Relaxed structures: NiCu3

In NiCu3, every Ni atom was replaced by Co, Ru or Pt. Each began in the structure of NiCu3, and the atoms and the lattice relaxed within its symmetry.

RuCu3 (P-6m2), held on the lattice of NiCu3, relaxed in PBEsol (Quantum ESPRESSO):
{"group": "P-6m2", "cell": {"a": 2.488, "c": 8.216}, "sites": [["Cu", "1b", 0, 0, 0.5], ["Cu", "2h", "1/3", "2/3", 0.2591], ["Ru", "1a", 0, 0, 0]]}
